Relaxed structures: Hg6SSe2Te3

One point defect at a time was put into Hg6SSe2Te3: Se vacancy (site 1 of 2); Se vacancy (site 2 of 2). The perfect cell has 36 atoms. Its lattice was held, and the atoms relaxed.

Hg6SSe2Te3 (P3m1), relaxed in r2SCAN (VASP):
{"group": "P3m1", "cell": {"a": 4.488, "c": 21.987}, "sites": [["Hg", "1a", 0, 0, 0.5104], ["Hg", "1a", 0, 0, 0.9943], ["Hg", "1b", "1/3", "2/3", 0.1734], ["Hg", "1b", "1/3", "2/3", 0.6704], ["Hg", "1c", "2/3", "1/3", 0.3327], ["Hg", "1c", "2/3", "1/3", 0.8169], ["S", "1c", "2/3", "1/3", 0.7007], ["Se", "1b", "1/3", "2/3", 0.5482], ["Se", "1c", "2/3", "1/3", 0.2113], ["Te", "1a", 0, 0, 0.3813], ["Te", "1a", 0, 0, 0.8664], ["Te", "1b", "1/3", "2/3", 0.044]]}

Hg6SSe2Te3 (P3m1), relaxed in PBEsol (Quantum ESPRESSO):
{"group": "P3m1", "cell": {"a": 4.448, "c": 21.83}, "sites": [["Hg", "1a", 0, 0, 0.5109], ["Hg", "1a", 0, 0, 0.9942], ["Hg", "1b", "1/3", "2/3", 0.1738], ["Hg", "1b", "1/3", "2/3", 0.6705], ["Hg", "1c", "2/3", "1/3", 0.3323], ["Hg", "1c", "2/3", "1/3", 0.8161], ["S", "1c", "2/3", "1/3", 0.7002], ["Se", "1b", "1/3", "2/3", 0.5483], ["Se", "1c", "2/3", "1/3", 0.2114], ["Te", "1a", 0, 0, 0.3816], ["Te", "1a", 0, 0, 0.8664], ["Te", "1b", "1/3", "2/3", 0.0443]]}

A neutral Se vacancy (site 1 of 2) in Hg6SSe2Te3 (P3m1), 36-atom cell, relaxed in r2SCAN (VASP):
{"group": "P31m", "cell": {"a": 7.774, "c": 21.987}, "sites": [["Hg", "1a", 0, 0, 0.4182], ["Hg", "1a", 0, 0, 0.8239], ["Hg", "2b", "1/3", "2/3", 0.3027], ["Hg", "2b", "1/3", "2/3", 0.8277], ["Hg", "3c", 0, 0.3294, 0.0052], ["Hg", "3c", 0, 0.4186, 0.4954], ["Hg", "3c", 0, 0.6406, 0.6676], ["Hg", "3c", 0, 0.6887, 0.1841], ["S", "3c", 0, 0.6545, 0.2977], ["Se", "2b", "1/3", "2/3", 0.4407], ["Se", "3c", 0, 0.6657, 0.7864], ["Te", "1a", 0, 0, 0.9521], ["Te", "2b", "1/3", "2/3", 0.9549], ["Te", "3c", 0, 0.3162, 0.6159], ["Te", "3c", 0, 0.343, 0.1315]]}

A neutral Se vacancy (site 1 of 2) in Hg6SSe2Te3 (P3m1), 36-atom cell, relaxed in PBEsol (Quantum ESPRESSO):
{"group": "P31m", "cell": {"a": 7.705, "c": 21.83}, "sites": [["Hg", "1a", 0, 0, 0.176], ["Hg", "1a", 0, 0, 0.5859], ["Hg", "2b", "1/3", "2/3", 0.1733], ["Hg", "2b", "1/3", "2/3", 0.6953], ["Hg", "3c", 0, 0.3306, 0.9946], ["Hg", "3c", 0, 0.4147, 0.5056], ["Hg", "3c", 0, 0.6422, 0.3325], ["Hg", "3c", 0, 0.6826, 0.8151], ["S", "3c", 0, 0.6555, 0.7013], ["Se", "2b", "1/3", "2/3", 0.5601], ["Se", "3c", 0, 0.6659, 0.2135], ["Te", "1a", 0, 0, 0.0475], ["Te", "2b", "1/3", "2/3", 0.0453], ["Te", "3c", 0, 0.3157, 0.3843], ["Te", "3c", 0, 0.3413, 0.868]]}

A neutral Se vacancy (site 2 of 2) in Hg6SSe2Te3 (P3m1), 36-atom cell, spin-polarized, relaxed in r2SCAN (VASP):
{"group": "P31m", "cell": {"a": 7.774, "c": 21.987}, "sites": [["Hg", "1a", 0, 0, 0.1843], ["Hg", "1a", 0, 0, 0.7644], ["Hg", "2b", "1/3", "2/3", 0.1819], ["Hg", "2b", "1/3", "2/3", 0.6295], ["Hg", "3c", 0, 0.3361, 0.3312], ["Hg", "3c", 0, 0.4212, 0.8307], ["Hg", "3c", 0, 0.6455, 0.0049], ["Hg", "3c", 0, 0.6717, 0.4936], ["S", "1a", 0, 0, 0.2984], ["S", "2b", "1/3", "2/3", 0.2967], ["Se", "2b", "1/3", "2/3", 0.7743], ["Se", "3c", 0, 0.3382, 0.4519], ["Te", "3c", 0, 0.3202, 0.9518], ["Te", "3c", 0, 0.6683, 0.1309], ["Te", "3c", 0, 0.7108, 0.6214]]}

A neutral Se vacancy (site 2 of 2) in Hg6SSe2Te3 (P3m1), 36-atom cell, spin-polarized, relaxed in PBEsol (Quantum ESPRESSO):
{"group": "P31m", "cell": {"a": 7.705, "c": 21.83}, "sites": [["Hg", "1a", 0, 0, 0.2439], ["Hg", "1a", 0, 0, 0.8151], ["Hg", "2b", "1/3", "2/3", 0.3666], ["Hg", "2b", "1/3", "2/3", 0.8173], ["Hg", "3c", 0, 0.3359, 0.6683], ["Hg", "3c", 0, 0.4127, 0.1716], ["Hg", "3c", 0, 0.6483, 0.9959], ["Hg", "3c", 0, 0.6697, 0.5058], ["S", "1a", 0, 0, 0.7007], ["S", "2b", "1/3", "2/3", 0.7023], ["Se", "2b", "1/3", "2/3", 0.2274], ["Se", "3c", 0, 0.3375, 0.547], ["Te", "3c", 0, 0.3207, 0.0489], ["Te", "3c", 0, 0.6682, 0.8691], ["Te", "3c", 0, 0.7171, 0.3773]]}
